Relaxed structures: Ca2CdO3

In Ca2CdO3, every Cd atom was replaced by Zn, Hg or Pb. Each began in the structure of Ca2CdO3, and the atoms and the lattice relaxed within its symmetry.

Ca2CdO3 (P-3m1), relaxed in PBEsol (VASP):
{"group": "P-3m1", "cell": {"a": 3.38, "c": 8.104}, "sites": [["Ca", "2d", "1/3", "2/3", 0.3297], ["Cd", "1a", 0, 0, 0], ["O", "1b", 0, 0, 0.5], ["O", "2d", "1/3", "2/3", 0.8325]]}

Ca2ZnO3 (P-3m1), relaxed in PBEsol (VASP):
{"group": "P-3m1", "cell": {"a": 3.282, "c": 7.824}, "sites": [["Ca", "2d", "1/3", "2/3", 0.3207], ["O", "1b", 0, 0, 0.5], ["O", "2d", "1/3", "2/3", 0.8531], ["Zn", "1a", 0, 0, 0]]}

Ca2ZnO3 (P-3m1), relaxed in r2SCAN (VASP):
{"group": "P-3m1", "cell": {"a": 3.293, "c": 7.893}, "sites": [["Ca", "2d", "1/3", "2/3", 0.3208], ["O", "1b", 0, 0, 0.5], ["O", "2d", "1/3", "2/3", 0.8537], ["Zn", "1a", 0, 0, 0]]}

Ca2ZnO3 (P-3m1), relaxed in HSE06 (VASP):
{"group": "P-3m1", "cell": {"a": 3.292, "c": 7.91}, "sites": [["Ca", "2d", "1/3", "2/3", 0.3214], ["O", "1b", 0, 0, 0.5], ["O", "2d", "1/3", "2/3", 0.8527], ["Zn", "1a", 0, 0, 0]]}

Ca2HgO3 (P-3m1), unstable to distortion according to a learned potential, relaxed in r2SCAN (VASP):
{"group": "P-3m1", "cell": {"a": 3.446, "c": 8.213}, "sites": [["Ca", "2d", "1/3", "2/3", 0.332], ["Hg", "1a", 0, 0, 0], ["O", "1b", 0, 0, 0.5], ["O", "2d", "1/3", "2/3", 0.8239]]}

Ca2HgO3 (P-3m1), unstable to distortion according to a learned potential, relaxed in HSE06 (VASP):
{"group": "P-3m1", "cell": {"a": 3.438, "c": 8.218}, "sites": [["Ca", "2d", "1/3", "2/3", 0.3318], ["Hg", "1a", 0, 0, 0], ["O", "1b", 0, 0, 0.5], ["O", "2d", "1/3", "2/3", 0.8258]]}

Ca2PbO3 (P-3m1), relaxed in r2SCAN (VASP):
{"group": "P-3m1", "cell": {"a": 3.478, "c": 8.674}, "sites": [["Ca", "2d", "1/3", "2/3", 0.3418], ["O", "1b", 0, 0, 0.5], ["O", "2d", "1/3", "2/3", 0.809], ["Pb", "1a", 0, 0, 0]]}

Ca2PbO3 (P-3m1), relaxed in HSE06 (VASP):
{"group": "P-3m1", "cell": {"a": 3.478, "c": 8.672}, "sites": [["Ca", "2d", "1/3", "2/3", 0.3417], ["O", "1b", 0, 0, 0.5], ["O", "2d", "1/3", "2/3", 0.8102], ["Pb", "1a", 0, 0, 0]]}

Ca2PbO3 (P-3m1), relaxed in LDA (SIESTA):
{"group": "P-3m1", "cell": {"a": 3.414, "c": 8.526}, "sites": [["Ca", "2d", "1/3", "2/3", 0.3426], ["O", "1b", 0, 0, 0.5], ["O", "2d", "1/3", "2/3", 0.8068], ["Pb", "1a", 0, 0, 0]]}

Ca2ZnO3 (P-3m1), held on the lattice of Ca2CdO3, relaxed in PBEsol (VASP):
{"group": "P-3m1", "cell": {"a": 3.38, "c": 8.104}, "sites": [["Ca", "2d", "1/3", "2/3", 0.3212], ["O", "1b", 0, 0, 0.5], ["O", "2d", "1/3", "2/3", 0.8516], ["Zn", "1a", 0, 0, 0]]}

Ca2ZnO3 (P-3m1), held on the lattice of Ca2CdO3, relaxed in r2SCAN (VASP):
{"group": "P-3m1", "cell": {"a": 3.396, "c": 8.173}, "sites": [["Ca", "2d", "1/3", "2/3", 0.3213], ["O", "1b", 0, 0, 0.5], ["O", "2d", "1/3", "2/3", 0.8521], ["Zn", "1a", 0, 0, 0]]}

Ca2ZnO3 (P-3m1), held on the lattice of Ca2CdO3, relaxed in HSE06 (VASP):
{"group": "P-3m1", "cell": {"a": 3.393, "c": 8.181}, "sites": [["Ca", "2d", "1/3", "2/3", 0.3219], ["O", "1b", 0, 0, 0.5], ["O", "2d", "1/3", "2/3", 0.8514], ["Zn", "1a", 0, 0, 0]]}
